Relaxed structures: Ag7Zr6F31

A uniaxial stress strained Ag7Zr6F31 along [11-20]. Positive strain is tensile. The atoms and the rest of the lattice relaxed, so that the only stress is the imposed one.

Ag7Zr6F31 (R-3), unstable to distortion according to a learned potential, relaxed in HSE06:
{"group": "R-3", "cell": {"a": 14.033, "c": 9.907}, "sites": [["Ag", "3b", 0, 0, 0.5], ["Ag", "18f", 0.032, 0.5863, 0.1562], ["F", "3a", 0, 0, 0], ["F", "18f", 0.0226, 0.5745, 0.4284], ["F", "18f", 0.036, 0.1242, 0.2128], ["F", "18f", 0.0441, 0.6124, 0.8998], ["F", "18f", 0.0471, 0.8384, 0.9974], ["F", "18f", 0.0552, 0.1783, 0.6239], ["Zr", "18f", 0.0545, 0.1875, 0.8317]]}

Ag7Zr6F31 (R-3), unstable to distortion according to a learned potential, relaxed in PBEsol:
{"group": "R-3", "cell": {"a": 13.904, "c": 9.755}, "sites": [["Ag", "3b", 0, 0, 0.5], ["Ag", "18f", 0.0307, 0.5846, 0.1562], ["F", "3a", 0, 0, 0], ["F", "18f", 0.023, 0.5758, 0.4267], ["F", "18f", 0.0362, 0.1254, 0.2166], ["F", "18f", 0.0411, 0.6115, 0.9029], ["F", "18f", 0.0481, 0.8376, 0.9978], ["F", "18f", 0.0549, 0.1791, 0.6183], ["Zr", "18f", 0.0542, 0.1878, 0.8302]]}

Ag7Zr6F31 (R-3), unstable to distortion according to a learned potential, relaxed in r2SCAN:
{"group": "R-3", "cell": {"a": 13.958, "c": 9.752}, "sites": [["Ag", "3b", 0, 0, 0.5], ["Ag", "18f", 0.0287, 0.5835, 0.1568], ["F", "3a", 0, 0, 0], ["F", "18f", 0.0229, 0.5755, 0.4261], ["F", "18f", 0.0363, 0.1254, 0.2174], ["F", "18f", 0.0414, 0.6123, 0.9032], ["F", "18f", 0.0481, 0.8376, 0.9976], ["F", "18f", 0.0547, 0.1795, 0.6175], ["Zr", "18f", 0.0541, 0.188, 0.8292]]}

Ag7Zr6F31 (R-3), -1% uniaxial strain along [11-20], relaxed in HSE06:
{"group": "P-1", "cell": {"a": 8.703, "b": 8.708, "c": 8.786, "alpha": 106.79, "beta": 106.83, "gamma": 105.89}, "sites": [["Ag", "1h", 0.5, 0.5, 0.5], ["Ag", "2i", 0.1881, 0.7091, 0.5694], ["Ag", "2i", 0.2916, 0.4302, 0.8113], ["Ag", "2i", 0.4291, 0.8105, 0.2873], ["F", "1a", 0, 0, 0], ["F", "2i", 0.0194, 0.1464, 0.5487], ["F", "2i", 0.0475, 0.7892, 0.1599], ["F", "2i", 0.0588, 0.5323, 0.7124], ["F", "2i", 0.0873, 0.2482, 0.3003], ["F", "2i", 0.1458, 0.5463, 0.0174], ["F", "2i", 0.1586, 0.0444, 0.789], ["F", "2i", 0.2133, 0.8403, 0.9563], ["F", "2i", 0.2467, 0.3002, 0.088], ["F", "2i", 0.25, 0.5539, 0.3188], ["F", "2i", 0.2892, 0.9435, 0.4695], ["F", "2i", 0.3011, 0.0873, 0.249], ["F", "2i", 0.321, 0.2531, 0.5536], ["F", "2i", 0.4479, 0.6789, 0.7463], ["F", "2i", 0.45, 0.9792, 0.8539], ["F", "2i", 0.4676, 0.2869, 0.9454], ["Zr", "2i", 0.0329, 0.3553, 0.1134], ["Zr", "2i", 0.1144, 0.035, 0.3565], ["Zr", "2i", 0.355, 0.1132, 0.0359]]}

Ag7Zr6F31 (R-3), -1% uniaxial strain along [11-20], relaxed in PBEsol:
{"group": "P-1", "cell": {"a": 8.614, "b": 8.621, "c": 8.697, "alpha": 106.93, "beta": 106.98, "gamma": 106.0}, "sites": [["Ag", "1h", 0.5, 0.5, 0.5], ["Ag", "2i", 0.1866, 0.7085, 0.5709], ["Ag", "2i", 0.2928, 0.4291, 0.8128], ["Ag", "2i", 0.4272, 0.8113, 0.2874], ["F", "1a", 0, 0, 0], ["F", "2i", 0.0201, 0.1494, 0.5502], ["F", "2i", 0.0491, 0.7877, 0.161], ["F", "2i", 0.0588, 0.5271, 0.7085], ["F", "2i", 0.0899, 0.2522, 0.3051], ["F", "2i", 0.1488, 0.5471, 0.018], ["F", "2i", 0.1596, 0.0457, 0.7876], ["F", "2i", 0.215, 0.839, 0.9552], ["F", "2i", 0.2509, 0.3051, 0.0908], ["F", "2i", 0.2542, 0.5603, 0.3245], ["F", "2i", 0.2934, 0.9437, 0.475], ["F", "2i", 0.306, 0.0899, 0.2532], ["F", "2i", 0.3268, 0.2574, 0.5599], ["F", "2i", 0.4418, 0.6731, 0.7419], ["F", "2i", 0.4481, 0.9781, 0.8506], ["F", "2i", 0.4728, 0.2904, 0.9455], ["Zr", "2i", 0.0336, 0.3569, 0.115], ["Zr", "2i", 0.1162, 0.0357, 0.3584], ["Zr", "2i", 0.3565, 0.1147, 0.0366]]}

Ag7Zr6F31 (R-3), -1% uniaxial strain along [11-20], relaxed in r2SCAN:
{"group": "P-1", "cell": {"a": 8.643, "b": 8.648, "c": 8.727, "alpha": 107.03, "beta": 107.06, "gamma": 106.11}, "sites": [["Ag", "1h", 0.5, 0.5, 0.5], ["Ag", "2i", 0.1853, 0.7098, 0.5727], ["Ag", "2i", 0.2912, 0.4272, 0.8143], ["Ag", "2i", 0.4256, 0.8129, 0.2861], ["F", "1a", 0, 0, 0], ["F", "2i", 0.0209, 0.1496, 0.5508], ["F", "2i", 0.0488, 0.7877, 0.1608], ["F", "2i", 0.0581, 0.5262, 0.7089], ["F", "2i", 0.0908, 0.2531, 0.3059], ["F", "2i", 0.149, 0.5479, 0.0187], ["F", "2i", 0.1594, 0.0455, 0.7876], ["F", "2i", 0.2149, 0.8392, 0.9553], ["F", "2i", 0.2517, 0.3059, 0.0914], ["F", "2i", 0.2546, 0.5616, 0.3254], ["F", "2i", 0.2929, 0.9441, 0.4757], ["F", "2i", 0.3068, 0.0908, 0.254], ["F", "2i", 0.3278, 0.2577, 0.5611], ["F", "2i", 0.4405, 0.672, 0.7418], ["F", "2i", 0.4476, 0.9774, 0.8505], ["F", "2i", 0.4738, 0.29, 0.946], ["Zr", "2i", 0.0344, 0.3582, 0.1161], ["Zr", "2i", 0.1173, 0.0365, 0.3597], ["Zr", "2i", 0.3578, 0.1159, 0.0374]]}

Ag7Zr6F31 (R-3), -0.5% uniaxial strain along [11-20], relaxed in HSE06:
{"group": "P-1", "cell": {"a": 8.727, "b": 8.729, "c": 8.769, "alpha": 106.71, "beta": 106.74, "gamma": 106.27}, "sites": [["Ag", "1h", 0.5, 0.5, 0.5], ["Ag", "2i", 0.1881, 0.7099, 0.5697], ["Ag", "2i", 0.2903, 0.43, 0.8114], ["Ag", "2i", 0.4296, 0.8112, 0.2883], ["F", "1a", 0, 0, 0], ["F", "2i", 0.0196, 0.1462, 0.5488], ["F", "2i", 0.046, 0.7889, 0.1595], ["F", "2i", 0.0573, 0.5321, 0.7125], ["F", "2i", 0.088, 0.2485, 0.3006], ["F", "2i", 0.1459, 0.5477, 0.0186], ["F", "2i", 0.1588, 0.0445, 0.7888], ["F", "2i", 0.2123, 0.8406, 0.9558], ["F", "2i", 0.2478, 0.3006, 0.0883], ["F", "2i", 0.2516, 0.5541, 0.3199], ["F", "2i", 0.2883, 0.9438, 0.4688], ["F", "2i", 0.301, 0.0879, 0.2488], ["F", "2i", 0.321, 0.2532, 0.5539], ["F", "2i", 0.4467, 0.679, 0.7466], ["F", "2i", 0.4506, 0.9798, 0.854], ["F", "2i", 0.4679, 0.2873, 0.9448], ["Zr", "2i", 0.0342, 0.3556, 0.1136], ["Zr", "2i", 0.1141, 0.0352, 0.3561], ["Zr", "2i", 0.3554, 0.1136, 0.0356]]}

Ag7Zr6F31 (R-3), -0.5% uniaxial strain along [11-20], relaxed in PBEsol:
{"group": "P-1", "cell": {"a": 8.638, "b": 8.641, "c": 8.679, "alpha": 106.85, "beta": 106.88, "gamma": 106.38}, "sites": [["Ag", "1h", 0.5, 0.5, 0.5], ["Ag", "2i", 0.1868, 0.7093, 0.5712], ["Ag", "2i", 0.2913, 0.4287, 0.8129], ["Ag", "2i", 0.4278, 0.8122, 0.2886], ["F", "1a", 0, 0, 0], ["F", "2i", 0.0203, 0.1493, 0.5502], ["F", "2i", 0.0475, 0.7875, 0.1606], ["F", "2i", 0.0574, 0.5269, 0.7085], ["F", "2i", 0.0906, 0.2526, 0.3055], ["F", "2i", 0.149, 0.5487, 0.0193], ["F", "2i", 0.1599, 0.0457, 0.7874], ["F", "2i", 0.2139, 0.8394, 0.9547], ["F", "2i", 0.2519, 0.3054, 0.091], ["F", "2i", 0.2558, 0.5605, 0.3257], ["F", "2i", 0.2924, 0.9439, 0.4742], ["F", "2i", 0.3059, 0.0906, 0.253], ["F", "2i", 0.3268, 0.2575, 0.5604], ["F", "2i", 0.4405, 0.6731, 0.7422], ["F", "2i", 0.4489, 0.9788, 0.8507], ["F", "2i", 0.4731, 0.2909, 0.9448], ["Zr", "2i", 0.0348, 0.3573, 0.1153], ["Zr", "2i", 0.1159, 0.0359, 0.358], ["Zr", "2i", 0.3571, 0.1152, 0.0364]]}

Ag7Zr6F31 (R-3), -0.5% uniaxial strain along [11-20], relaxed in r2SCAN:
{"group": "P-1", "cell": {"a": 8.666, "b": 8.669, "c": 8.708, "alpha": 106.95, "beta": 106.96, "gamma": 106.49}, "sites": [["Ag", "1h", 0.5, 0.5, 0.5], ["Ag", "2i", 0.1853, 0.7107, 0.573], ["Ag", "2i", 0.2898, 0.427, 0.8145], ["Ag", "2i", 0.4261, 0.8138, 0.2873], ["F", "1a", 0, 0, 0], ["F", "2i", 0.021, 0.1495, 0.5509], ["F", "2i", 0.0473, 0.7875, 0.1604], ["F", "2i", 0.0568, 0.5261, 0.7089], ["F", "2i", 0.0914, 0.2534, 0.3063], ["F", "2i", 0.1491, 0.5494, 0.0199], ["F", "2i", 0.1597, 0.0456, 0.7874], ["F", "2i", 0.2139, 0.8396, 0.9548], ["F", "2i", 0.2527, 0.3063, 0.0917], ["F", "2i", 0.2561, 0.5618, 0.3265], ["F", "2i", 0.2919, 0.9444, 0.475], ["F", "2i", 0.3067, 0.0914, 0.2539], ["F", "2i", 0.3277, 0.2577, 0.5616], ["F", "2i", 0.4393, 0.6721, 0.742], ["F", "2i", 0.4483, 0.978, 0.8506], ["F", "2i", 0.474, 0.2904, 0.9453], ["Zr", "2i", 0.0356, 0.3585, 0.1164], ["Zr", "2i", 0.117, 0.0367, 0.3593], ["Zr", "2i", 0.3584, 0.1163, 0.0372]]}

Ag7Zr6F31 (R-3), +0.5% uniaxial strain along [11-20], relaxed in HSE06:
{"group": "P-1", "cell": {"a": 8.732, "b": 8.771, "c": 8.774, "alpha": 107.03, "beta": 106.53, "gamma": 106.56}, "sites": [["Ag", "1h", 0.5, 0.5, 0.5], ["Ag", "2i", 0.188, 0.5702, 0.7117], ["Ag", "2i", 0.2906, 0.8125, 0.4308], ["Ag", "2i", 0.4298, 0.2887, 0.8117], ["F", "1a", 0, 0, 0], ["F", "2i", 0.021, 0.5503, 0.1462], ["F", "2i", 0.045, 0.1587, 0.7898], ["F", "2i", 0.0568, 0.7122, 0.5318], ["F", "2i", 0.0889, 0.3014, 0.2499], ["F", "2i", 0.1459, 0.0191, 0.5483], ["F", "2i", 0.1586, 0.7884, 0.0429], ["F", "2i", 0.2115, 0.9554, 0.8407], ["F", "2i", 0.2486, 0.0892, 0.3009], ["F", "2i", 0.2527, 0.3207, 0.5556], ["F", "2i", 0.2874, 0.4682, 0.9454], ["F", "2i", 0.3012, 0.2491, 0.0892], ["F", "2i", 0.322, 0.5547, 0.2547], ["F", "2i", 0.4454, 0.7468, 0.6792], ["F", "2i", 0.451, 0.8542, 0.98], ["F", "2i", 0.4673, 0.9443, 0.2865], ["Zr", "2i", 0.035, 0.1142, 0.3563], ["Zr", "2i", 0.1142, 0.3562, 0.0367], ["Zr", "2i", 0.3554, 0.0355, 0.1136]]}

Ag7Zr6F31 (R-3), +0.5% uniaxial strain along [11-20], relaxed in PBEsol:
{"group": "P-1", "cell": {"a": 8.643, "b": 8.682, "c": 8.684, "alpha": 107.15, "beta": 106.67, "gamma": 106.69}, "sites": [["Ag", "1h", 0.5, 0.5, 0.5], ["Ag", "2i", 0.1868, 0.5718, 0.7114], ["Ag", "2i", 0.2911, 0.814, 0.429], ["Ag", "2i", 0.4281, 0.2891, 0.813], ["F", "1a", 0, 0, 0], ["F", "2i", 0.0218, 0.5519, 0.1493], ["F", "2i", 0.0464, 0.1598, 0.7883], ["F", "2i", 0.0566, 0.7081, 0.5264], ["F", "2i", 0.0915, 0.3061, 0.2539], ["F", "2i", 0.1491, 0.0199, 0.5496], ["F", "2i", 0.1598, 0.787, 0.0443], ["F", "2i", 0.213, 0.954, 0.8395], ["F", "2i", 0.2527, 0.0919, 0.3057], ["F", "2i", 0.2572, 0.3267, 0.562], ["F", "2i", 0.2914, 0.4736, 0.9455], ["F", "2i", 0.3061, 0.2532, 0.0919], ["F", "2i", 0.3279, 0.5609, 0.2591], ["F", "2i", 0.4389, 0.7425, 0.6732], ["F", "2i", 0.4496, 0.851, 0.9792], ["F", "2i", 0.4726, 0.9443, 0.2904], ["Zr", "2i", 0.0358, 0.116, 0.3581], ["Zr", "2i", 0.1159, 0.3579, 0.0373], ["Zr", "2i", 0.3572, 0.0363, 0.1153]]}

Ag7Zr6F31 (R-3), +0.5% uniaxial strain along [11-20], relaxed in r2SCAN:
{"group": "P-1", "cell": {"a": 8.671, "b": 8.711, "c": 8.714, "alpha": 107.24, "beta": 106.76, "gamma": 106.79}, "sites": [["Ag", "1h", 0.5, 0.5, 0.5], ["Ag", "2i", 0.1853, 0.5736, 0.7128], ["Ag", "2i", 0.2897, 0.8153, 0.4272], ["Ag", "2i", 0.4263, 0.2876, 0.8144], ["F", "1a", 0, 0, 0], ["F", "2i", 0.0226, 0.5524, 0.1495], ["F", "2i", 0.0462, 0.1596, 0.7883], ["F", "2i", 0.0561, 0.7087, 0.5256], ["F", "2i", 0.0923, 0.307, 0.2547], ["F", "2i", 0.1493, 0.0207, 0.5502], ["F", "2i", 0.1596, 0.7869, 0.0441], ["F", "2i", 0.213, 0.9542, 0.8397], ["F", "2i", 0.2535, 0.0926, 0.3065], ["F", "2i", 0.2575, 0.3276, 0.5631], ["F", "2i", 0.2908, 0.4743, 0.9459], ["F", "2i", 0.307, 0.254, 0.0926], ["F", "2i", 0.3289, 0.5621, 0.2592], ["F", "2i", 0.4377, 0.7423, 0.6723], ["F", "2i", 0.449, 0.8508, 0.9784], ["F", "2i", 0.4733, 0.9447, 0.2899], ["Zr", "2i", 0.0366, 0.1171, 0.3594], ["Zr", "2i", 0.117, 0.3592, 0.0381], ["Zr", "2i", 0.3584, 0.0371, 0.1164]]}

Ag7Zr6F31 (R-3), +1% uniaxial strain along [11-20], relaxed in HSE06:
{"group": "P-1", "cell": {"a": 8.715, "b": 8.792, "c": 8.798, "alpha": 107.4, "beta": 106.43, "gamma": 106.49}, "sites": [["Ag", "1h", 0.5, 0.5, 0.5], ["Ag", "2i", 0.1878, 0.5703, 0.7128], ["Ag", "2i", 0.2916, 0.8132, 0.4312], ["Ag", "2i", 0.4295, 0.2879, 0.8116], ["F", "1a", 0, 0, 0], ["F", "2i", 0.0223, 0.5515, 0.1464], ["F", "2i", 0.0455, 0.1584, 0.7908], ["F", "2i", 0.0574, 0.7118, 0.5316], ["F", "2i", 0.0892, 0.3018, 0.2509], ["F", "2i", 0.1458, 0.0184, 0.5477], ["F", "2i", 0.1582, 0.7882, 0.0415], ["F", "2i", 0.2116, 0.9553, 0.8406], ["F", "2i", 0.2484, 0.0898, 0.3008], ["F", "2i", 0.2523, 0.3204, 0.5568], ["F", "2i", 0.2873, 0.4684, 0.9469], ["F", "2i", 0.3015, 0.2493, 0.0898], ["F", "2i", 0.323, 0.5549, 0.2563], ["F", "2i", 0.4452, 0.7468, 0.6792], ["F", "2i", 0.4508, 0.8543, 0.9797], ["F", "2i", 0.4666, 0.9446, 0.2857], ["Zr", "2i", 0.0347, 0.1145, 0.3567], ["Zr", "2i", 0.1145, 0.3565, 0.0379], ["Zr", "2i", 0.3551, 0.0357, 0.1133]]}

Ag7Zr6F31 (R-3), +1% uniaxial strain along [11-20], relaxed in PBEsol:
{"group": "P-1", "cell": {"a": 8.626, "b": 8.702, "c": 8.708, "alpha": 107.53, "beta": 106.57, "gamma": 106.62}, "sites": [["Ag", "1h", 0.5, 0.5, 0.5], ["Ag", "2i", 0.1866, 0.5721, 0.7126], ["Ag", "2i", 0.2923, 0.8148, 0.4296], ["Ag", "2i", 0.4278, 0.2883, 0.8128], ["F", "1a", 0, 0, 0], ["F", "2i", 0.0231, 0.5534, 0.1495], ["F", "2i", 0.0469, 0.1595, 0.7893], ["F", "2i", 0.0572, 0.7076, 0.5261], ["F", "2i", 0.0918, 0.3065, 0.2549], ["F", "2i", 0.149, 0.0192, 0.5489], ["F", "2i", 0.1595, 0.7867, 0.0428], ["F", "2i", 0.2132, 0.9539, 0.8393], ["F", "2i", 0.2525, 0.0924, 0.3056], ["F", "2i", 0.2569, 0.3265, 0.5632], ["F", "2i", 0.2914, 0.4738, 0.947], ["F", "2i", 0.3064, 0.2534, 0.0926], ["F", "2i", 0.3289, 0.5611, 0.2607], ["F", "2i", 0.4386, 0.7424, 0.6732], ["F", "2i", 0.4495, 0.8511, 0.9788], ["F", "2i", 0.4718, 0.9445, 0.2894], ["Zr", "2i", 0.0355, 0.1164, 0.3586], ["Zr", "2i", 0.1162, 0.3583, 0.0386], ["Zr", "2i", 0.3568, 0.0365, 0.115]]}

Ag7Zr6F31 (R-3), +1% uniaxial strain along [11-20], relaxed in r2SCAN:
{"group": "P-1", "cell": {"a": 8.652, "b": 8.733, "c": 8.738, "alpha": 107.61, "beta": 106.66, "gamma": 106.71}, "sites": [["Ag", "1h", 0.5, 0.5, 0.5], ["Ag", "2i", 0.1852, 0.5737, 0.7139], ["Ag", "2i", 0.291, 0.8161, 0.4277], ["Ag", "2i", 0.426, 0.2868, 0.8144], ["F", "1a", 0, 0, 0], ["F", "2i", 0.0239, 0.5539, 0.1497], ["F", "2i", 0.0468, 0.1593, 0.7893], ["F", "2i", 0.0568, 0.7082, 0.5254], ["F", "2i", 0.0927, 0.3073, 0.2557], ["F", "2i", 0.1492, 0.0201, 0.5495], ["F", "2i", 0.1592, 0.7866, 0.0426], ["F", "2i", 0.2131, 0.9541, 0.8394], ["F", "2i", 0.2534, 0.0932, 0.3064], ["F", "2i", 0.2572, 0.3275, 0.5643], ["F", "2i", 0.2908, 0.4745, 0.9472], ["F", "2i", 0.3073, 0.2542, 0.0932], ["F", "2i", 0.33, 0.5623, 0.2607], ["F", "2i", 0.4374, 0.7424, 0.6724], ["F", "2i", 0.4489, 0.851, 0.9782], ["F", "2i", 0.4725, 0.9449, 0.2889], ["Zr", "2i", 0.0363, 0.1174, 0.3598], ["Zr", "2i", 0.1173, 0.3595, 0.0393], ["Zr", "2i", 0.358, 0.0372, 0.1161]]}

Ag7Zr6F31 (R-3), +1% uniaxial strain along [11-20], other dimensions held, relaxed in HSE06:
{"group": "P-1", "cell": {"a": 8.751, "b": 8.807, "c": 8.807, "alpha": 107.18, "beta": 106.53, "gamma": 106.53}, "sites": [["Ag", "1h", 0.5, 0.5, 0.5], ["Ag", "2i", 0.1883, 0.7123, 0.5696], ["Ag", "2i", 0.2907, 0.4314, 0.8124], ["Ag", "2i", 0.4304, 0.8114, 0.2882], ["F", "1a", 0, 0, 0], ["F", "2i", 0.0214, 0.1458, 0.5505], ["F", "2i", 0.0448, 0.7905, 0.1583], ["F", "2i", 0.0568, 0.5327, 0.7127], ["F", "2i", 0.0889, 0.2498, 0.3007], ["F", "2i", 0.1454, 0.548, 0.0187], ["F", "2i", 0.1582, 0.0421, 0.7888], ["F", "2i", 0.2111, 0.841, 0.9557], ["F", "2i", 0.2481, 0.3002, 0.0893], ["F", "2i", 0.2523, 0.5555, 0.3197], ["F", "2i", 0.2867, 0.9463, 0.4672], ["F", "2i", 0.3006, 0.0894, 0.2486], ["F", "2i", 0.3216, 0.2551, 0.554], ["F", "2i", 0.4459, 0.6799, 0.7472], ["F", "2i", 0.4511, 0.98, 0.8548], ["F", "2i", 0.4662, 0.2858, 0.9447], ["Zr", "2i", 0.035, 0.356, 0.1139], ["Zr", "2i", 0.1139, 0.0372, 0.3559], ["Zr", "2i", 0.3549, 0.1132, 0.0357]]}

Ag7Zr6F31 (R-3), +1% uniaxial strain along [11-20], other dimensions held, relaxed in r2SCAN:
{"group": "P-1", "cell": {"a": 8.69, "b": 8.746, "c": 8.746, "alpha": 107.41, "beta": 106.75, "gamma": 106.75}, "sites": [["Ag", "1h", 0.5, 0.5, 0.5], ["Ag", "2i", 0.1857, 0.7133, 0.5731], ["Ag", "2i", 0.2899, 0.4279, 0.8153], ["Ag", "2i", 0.4269, 0.8141, 0.2873], ["F", "1a", 0, 0, 0], ["F", "2i", 0.023, 0.1491, 0.5528], ["F", "2i", 0.046, 0.789, 0.1591], ["F", "2i", 0.0561, 0.5265, 0.709], ["F", "2i", 0.0923, 0.2546, 0.3064], ["F", "2i", 0.1487, 0.5499, 0.0204], ["F", "2i", 0.1592, 0.0432, 0.7872], ["F", "2i", 0.2126, 0.8399, 0.9544], ["F", "2i", 0.253, 0.3058, 0.0927], ["F", "2i", 0.2571, 0.5631, 0.3267], ["F", "2i", 0.2902, 0.9466, 0.4732], ["F", "2i", 0.3063, 0.0928, 0.2535], ["F", "2i", 0.3285, 0.2595, 0.5615], ["F", "2i", 0.4382, 0.6731, 0.7428], ["F", "2i", 0.4492, 0.9785, 0.8515], ["F", "2i", 0.472, 0.2891, 0.945], ["Zr", "2i", 0.0366, 0.3592, 0.1169], ["Zr", "2i", 0.1168, 0.0386, 0.3589], ["Zr", "2i", 0.3579, 0.116, 0.0371]]}
